Computed properties of Pb2ZnSSe2 (I-4m2)

This crystal was built from Cd2HgSSe2 (I-4m2; itself made from CdSe by substitution) by replacing Hg by Zn, then replacing Cd by Pb.

We optimised the atoms and lattice with plane-wave PBE, keeping the symmetry. We then ran the hybrid PBEsol0 on the result. For comparison we relaxed it with the machine-learned potential MACE-MPA-0.

Computing times, on virtual CPUs of a shared Intel Xeon (Granite Rapids) server
Method | k-points | One run
PBE | 6×6×6 | 60 s on 1 CPU
r2SCAN | 6×6×6 | 48 s on 1 CPU
PBEsol0 | 4×4×4 | 3 min on 2 CPUs
MACE-MPA-0 | n/a | under 1 s on 1 CPU
One run is the wall time to compute the 6-atom cell from scratch, at fixed geometry with those k-points, plus any analysis of its bands, orbitals and charges, which differs between methods.

A machine-learned potential finds that this structure, once disturbed, distorts and gains at least 33 meV per atom. Spin-orbit coupling is left out of the properties listed below, though the crystal holds Pb. The formation energy's elemental references include the S8 molecule. In PBE, the valence edge lies off the points of symmetry and was only roughly located, which at times puts the hole mass 10% or more off.

Property | Method and value
Band gap (eV) | PBE gives 0.83, PBEsol0 gives 1.85
Formation energy (eV/atom) | PBE gives −0.433, MACE-MPA-0 gives −0.446
Volume per atom (Å³) | PBE gives 32.81, MACE-MPA-0 gives 32.75
Harmonic-mean electron mass (m_e) | PBE gives 0.544
Harmonic-mean hole mass (m_e) | PBE gives 0.59
Highest TO phonon at Γ (cm⁻¹) | PBE gives 224, MACE-MPA-0 gives 220

In PBE the gap is indirect; the valence edge is mainly Se p and S p; the conduction edge is mainly Pb p.

At 0 K, PBE finds it unstable, with imaginary vibration at the zone centre (down to 36i cm⁻¹).

The crystal is tetragonal (I-4m2). Its primitive cell in POSCAR format:
Pb2ZnSSe2
1.0
0 -4.3907 0
-4.3907 0 0
2.1953 -2.1953 -10.2127
S Se Pb Zn
1 2 2 1
Direct
0.25 0.25 0.5
0.5628 0.9372 0.8743
0.9372 0.5628 0.1257
0.6607 0.3393 0.6785
0.3393 0.6607 0.3215
0 0 0